Relaxed structures: TlGaSSe

Sheets with different numbers of (0001) layers were taken from layered TlGaSSe, stacked as in the bulk. Indices refer to the conventional cell of the ordered crystal (P3m1). Each sheet stands free in vacuum, and its atoms and in-plane lattice relaxed.

TlGaSSe (P3m1), relaxed in PBE+D3(BJ) (VASP):
{"group": "P3m1", "cell": {"a": 3.848, "c": 15.958}, "sites": [["Ga", "1a", 0, 0, 0.4096], ["Ga", "1b", "1/3", "2/3", 0.9079], ["S", "1a", 0, 0, 0.8484], ["S", "1c", "2/3", "1/3", 0.3503], ["Se", "1a", 0, 0, 0.167], ["Se", "1c", "2/3", "1/3", 0.669], ["Tl", "1a", 0, 0, 0.5747], ["Tl", "1b", "1/3", "2/3", 0.073]]}

TlGaSSe (P3m1), relaxed in LDA (CP2K):
{"group": "P3m1", "cell": {"a": 3.796, "c": 15.751}, "sites": [["Ga", "1a", 0, 0, 0.4107], ["Ga", "1b", "1/3", "2/3", 0.9079], ["S", "1a", 0, 0, 0.8474], ["S", "1c", "2/3", "1/3", 0.3506], ["Se", "1a", 0, 0, 0.1665], ["Se", "1c", "2/3", "1/3", 0.6696], ["Tl", "1a", 0, 0, 0.5751], ["Tl", "1b", "1/3", "2/3", 0.0722]]}

A sheet of TlGaSSe (P3m1), 1 layer, relaxed in PBE+D3(BJ) (VASP):
4
Lattice="3.8361 0 0 -1.9181 3.3222 0 0 0 18.0845" pbc="T T F"
Se 0 2.215 6.489
Tl 0 0 7.994
Ga 0 0 10.627
S 0 2.215 11.61

A sheet of TlGaSSe (P3m1), 1 layer, relaxed in LDA (CP2K):
4
Lattice="3.7736 0 0 -1.8868 3.2681 0 0 0 18.0845" pbc="T T F"
Se 0 2.179 6.528
Tl 0 0 8.018
Ga 0 0 10.599
S 0 2.179 11.574

A sheet of TlGaSSe (P3m1), 2 layers, relaxed in PBE+D3(BJ) (VASP):
8
Lattice="3.8404 0 0 -1.9202 3.3259 0 0 0 26.0326" pbc="T T F"
Se 0 2.217 6.459
Tl 0 0 7.963
Ga 0 0 10.595
S 0 2.217 11.568
Se 1.92 1.109 14.477
Tl 0 2.217 15.978
Ga 0 2.217 18.612
S 1.92 1.109 19.586

A sheet of TlGaSSe (P3m1), 2 layers, relaxed in LDA (CP2K):
8
Lattice="3.7825 0 0 -1.8913 3.2758 0 0 0 26.0326" pbc="T T F"
Se 0 2.184 6.563
Tl 0 0 8.053
Ga 0 0 10.637
S 0 2.184 11.608
Se 1.891 1.092 14.444
Tl 0 2.184 15.934
Ga 0 2.184 18.519
S 1.891 1.092 19.482

A sheet of TlGaSSe (P3m1), 3 layers, relaxed in PBE+D3(BJ) (VASP):
12
Lattice="3.8405 0 0 -1.9203 3.326 0 0 0 34.0426" pbc="T T F"
Se 0 2.217 6.423
Tl 0 0 7.938
Ga 0 0 10.572
S 0 2.217 11.538
Se 1.92 1.109 14.442
Tl 0 2.217 15.948
Ga 0 2.217 18.581
S 1.92 1.109 19.543
Se 0 2.217 22.516
Tl 0 0 24.016
Ga 0 0 26.651
S 0 2.217 27.621

A sheet of TlGaSSe (P3m1), 3 layers, relaxed in LDA (CP2K):
12
Lattice="3.785 0 0 -1.8925 3.2779 0 0 0 34.0426" pbc="T T F"
Se 0 2.185 6.589
Tl 0 0 8.086
Ga 0 0 10.673
S 0 2.185 11.638
Se 1.892 1.093 14.467
Tl 0 2.185 15.96
Ga 0 2.185 18.547
S 1.892 1.093 19.507
Se 0 2.185 22.434
Tl 0 0 23.921
Ga 0 0 26.506
S 0 2.185 27.464

A sheet of TlGaSSe (P3m1), 4 layers, relaxed in PBE+D3(BJ) (VASP):
16
Lattice="3.8405 0 0 -1.9202 3.326 0 0 0 41.9906" pbc="T T F"
Se 0 2.217 6.394
Tl 0 0 7.91
Ga 0 0 10.544
S 0 2.217 11.51
Se 1.92 1.109 14.416
Tl 0 2.217 15.923
Ga 0 2.217 18.556
S 1.92 1.109 19.517
Se 0 2.217 22.485
Tl 0 0 23.986
Ga 0 0 26.62
S 0 2.217 27.584
Se 1.92 1.109 30.486
Tl 0 2.217 31.99
Ga 0 2.217 34.625
S 1.92 1.109 35.595

A sheet of TlGaSSe (P3m1), 4 layers, relaxed in LDA (CP2K):
16
Lattice="3.7853 0 0 -1.8927 3.2782 0 0 0 41.9906" pbc="T T F"
Se 0 2.185 6.603
Tl 0 0 8.1
Ga 0 0 10.686
S 0 2.185 11.652
Se 1.893 1.093 14.491
Tl 0 2.185 15.985
Ga 0 2.185 18.572
S 1.893 1.093 19.532
Se 0 2.185 22.469
Tl 0 0 23.958
Ga 0 0 26.545
S 0 2.185 27.51
Se 1.893 1.093 30.359
Tl 0 2.185 31.85
Ga 0 2.185 34.436
S 1.893 1.093 35.394
